Relaxed structures: Ru2CoAl3

In Ru2CoAl3, one Ru atom in 12 was replaced by Ni or Ag. All runs used one cell of 36 atoms, in which the atoms and the lattice relaxed.

Ru2CoAl3 (P-3m1), relaxed in r2SCAN+rVV10:
{"group": "P-3m1", "cell": {"a": 4.144, "c": 5.082}, "sites": [["Al", "1b", 0, 0, 0.5], ["Al", "2d", "1/3", "2/3", 0.8363], ["Co", "1a", 0, 0, 0], ["Ru", "2d", "1/3", "2/3", 0.3274]]}

Ru2CoAl3 (P-3m1), relaxed in HSE06:
{"group": "P-3m1", "cell": {"a": 4.136, "c": 5.079}, "sites": [["Al", "1b", 0, 0, 0.5], ["Al", "2d", "1/3", "2/3", 0.8349], ["Co", "1a", 0, 0, 0], ["Ru", "2d", "1/3", "2/3", 0.3252]]}

Ni substituting for Ru in Ru2CoAl3 (P-3m1), 1 in 12, relaxed in r2SCAN:
{"group": "P31m", "cell": {"a": 7.174, "c": 10.166}, "sites": [["Al", "1a", 0, 0, 0.0795], ["Al", "1a", 0, 0, 0.5783], ["Al", "2b", "1/3", "2/3", 0.0826], ["Al", "2b", "1/3", "2/3", 0.5834], ["Al", "3c", 0, 0.3338, 0.2501], ["Al", "3c", 0, 0.337, 0.7503], ["Al", "3c", 0, 0.667, 0.4183], ["Al", "3c", 0, 0.6675, 0.9178], ["Co", "3c", 0, 0.3298, 0.9976], ["Co", "3c", 0, 0.3343, 0.5016], ["Ni", "1a", 0, 0, 0.8331], ["Ru", "1a", 0, 0, 0.3351], ["Ru", "2b", "1/3", "2/3", 0.3373], ["Ru", "2b", "1/3", "2/3", 0.8374], ["Ru", "3c", 0, 0.6674, 0.1621], ["Ru", "3c", 0, 0.6738, 0.6663]]}

Ni substituting for Ru in Ru2CoAl3 (P-3m1), 1 in 12, relaxed in PBEsol:
{"group": "P31m", "cell": {"a": 7.163, "c": 10.146}, "sites": [["Al", "1a", 0, 0, 0.4215], ["Al", "1a", 0, 0, 0.9217], ["Al", "2b", "1/3", "2/3", 0.4172], ["Al", "2b", "1/3", "2/3", 0.9178], ["Al", "3c", 0, 0.3342, 0.7498], ["Al", "3c", 0, 0.3363, 0.2494], ["Al", "3c", 0, 0.6668, 0.5813], ["Al", "3c", 0, 0.6681, 0.0819], ["Co", "3c", 0, 0.3309, 0.0016], ["Co", "3c", 0, 0.3338, 0.4987], ["Ni", "1a", 0, 0, 0.1682], ["Ru", "1a", 0, 0, 0.6659], ["Ru", "2b", "1/3", "2/3", 0.1633], ["Ru", "2b", "1/3", "2/3", 0.6636], ["Ru", "3c", 0, 0.668, 0.8368], ["Ru", "3c", 0, 0.6731, 0.3335]]}

Ni substituting for Ru in Ru2CoAl3 (P-3m1), 1 in 12, relaxed in r2SCAN+rVV10:
{"group": "P31m", "cell": {"a": 7.159, "c": 10.145}, "sites": [["Al", "1a", 0, 0, 0.0793], ["Al", "1a", 0, 0, 0.5784], ["Al", "2b", "1/3", "2/3", 0.0826], ["Al", "2b", "1/3", "2/3", 0.5834], ["Al", "3c", 0, 0.3323, 0.9178], ["Al", "3c", 0, 0.333, 0.4184], ["Al", "3c", 0, 0.6632, 0.7503], ["Al", "3c", 0, 0.6662, 0.2501], ["Co", "3c", 0, 0.6656, 0.5016], ["Co", "3c", 0, 0.6701, 0.9977], ["Ni", "1a", 0, 0, 0.833], ["Ru", "1a", 0, 0, 0.335], ["Ru", "2b", "1/3", "2/3", 0.3373], ["Ru", "2b", "1/3", "2/3", 0.8374], ["Ru", "3c", 0, 0.3263, 0.6663], ["Ru", "3c", 0, 0.3326, 0.1622]]}

Ni substituting for Ru in Ru2CoAl3 (P-3m1), 1 in 12, relaxed in HSE06:
{"group": "P31m", "cell": {"a": 7.149, "c": 10.138}, "sites": [["Al", "1a", 0, 0, 0.4221], ["Al", "1a", 0, 0, 0.9182], ["Al", "2b", "1/3", "2/3", 0.4158], ["Al", "2b", "1/3", "2/3", 0.9169], ["Al", "3c", 0, 0.3334, 0.7499], ["Al", "3c", 0, 0.3388, 0.2503], ["Al", "3c", 0, 0.6655, 0.0824], ["Al", "3c", 0, 0.6671, 0.5823], ["Co", "3c", 0, 0.3291, 0.0027], ["Co", "3c", 0, 0.3347, 0.4984], ["Ni", "1a", 0, 0, 0.1656], ["Ru", "1a", 0, 0, 0.6641], ["Ru", "2b", "1/3", "2/3", 0.162], ["Ru", "2b", "1/3", "2/3", 0.6619], ["Ru", "3c", 0, 0.6669, 0.8387], ["Ru", "3c", 0, 0.6748, 0.3342]]}

Ag substituting for Ru in Ru2CoAl3 (P-3m1), 1 in 12, relaxed in r2SCAN:
{"group": "P31m", "cell": {"a": 7.206, "c": 10.227}, "sites": [["Ag", "1a", 0, 0, 0.8355], ["Al", "1a", 0, 0, 0.0898], ["Al", "1a", 0, 0, 0.5701], ["Al", "2b", "1/3", "2/3", 0.0834], ["Al", "2b", "1/3", "2/3", 0.5824], ["Al", "3c", 0, 0.3343, 0.2505], ["Al", "3c", 0, 0.349, 0.7454], ["Al", "3c", 0, 0.6532, 0.9216], ["Al", "3c", 0, 0.6664, 0.4181], ["Co", "3c", 0, 0.3276, 0.9982], ["Co", "3c", 0, 0.3347, 0.5005], ["Ru", "1a", 0, 0, 0.3346], ["Ru", "2b", "1/3", "2/3", 0.3372], ["Ru", "2b", "1/3", "2/3", 0.8368], ["Ru", "3c", 0, 0.6672, 0.1634], ["Ru", "3c", 0, 0.678, 0.6658]]}

Ag substituting for Ru in Ru2CoAl3 (P-3m1), 1 in 12, relaxed in PBEsol:
{"group": "P31m", "cell": {"a": 7.194, "c": 10.205}, "sites": [["Ag", "1a", 0, 0, 0.1654], ["Al", "1a", 0, 0, 0.4295], ["Al", "1a", 0, 0, 0.9116], ["Al", "2b", "1/3", "2/3", 0.4181], ["Al", "2b", "1/3", "2/3", 0.917], ["Al", "3c", 0, 0.334, 0.5815], ["Al", "3c", 0, 0.3458, 0.0782], ["Al", "3c", 0, 0.6521, 0.2543], ["Al", "3c", 0, 0.6654, 0.7495], ["Co", "3c", 0, 0.6657, 0.4997], ["Co", "3c", 0, 0.6721, 0.0014], ["Ru", "1a", 0, 0, 0.6662], ["Ru", "2b", "1/3", "2/3", 0.1638], ["Ru", "2b", "1/3", "2/3", 0.6636], ["Ru", "3c", 0, 0.3227, 0.3339], ["Ru", "3c", 0, 0.3323, 0.8357]]}

Ag substituting for Ru in Ru2CoAl3 (P-3m1), 1 in 12, relaxed in r2SCAN+rVV10:
{"group": "P31m", "cell": {"a": 7.19, "c": 10.206}, "sites": [["Ag", "1a", 0, 0, 0.8354], ["Al", "1a", 0, 0, 0.0895], ["Al", "1a", 0, 0, 0.5702], ["Al", "2b", "1/3", "2/3", 0.0833], ["Al", "2b", "1/3", "2/3", 0.5824], ["Al", "3c", 0, 0.3343, 0.2505], ["Al", "3c", 0, 0.3488, 0.7456], ["Al", "3c", 0, 0.6535, 0.9215], ["Al", "3c", 0, 0.6664, 0.4181], ["Co", "3c", 0, 0.3276, 0.9982], ["Co", "3c", 0, 0.3347, 0.5005], ["Ru", "1a", 0, 0, 0.3345], ["Ru", "2b", "1/3", "2/3", 0.3372], ["Ru", "2b", "1/3", "2/3", 0.8367], ["Ru", "3c", 0, 0.6672, 0.1634], ["Ru", "3c", 0, 0.6779, 0.6658]]}

Ag substituting for Ru in Ru2CoAl3 (P-3m1), 1 in 12, relaxed in HSE06:
{"group": "P31m", "cell": {"a": 7.182, "c": 10.2}, "sites": [["Ag", "1a", 0, 0, 0.8363], ["Al", "1a", 0, 0, 0.0919], ["Al", "1a", 0, 0, 0.5697], ["Al", "2b", "1/3", "2/3", 0.0841], ["Al", "2b", "1/3", "2/3", 0.583], ["Al", "3c", 0, 0.3335, 0.4173], ["Al", "3c", 0, 0.3487, 0.9213], ["Al", "3c", 0, 0.6495, 0.7448], ["Al", "3c", 0, 0.6663, 0.2506], ["Co", "3c", 0, 0.6651, 0.5006], ["Co", "3c", 0, 0.6722, 0.9982], ["Ru", "1a", 0, 0, 0.3353], ["Ru", "2b", "1/3", "2/3", 0.338], ["Ru", "2b", "1/3", "2/3", 0.8374], ["Ru", "3c", 0, 0.3215, 0.6653], ["Ru", "3c", 0, 0.3333, 0.1624]]}
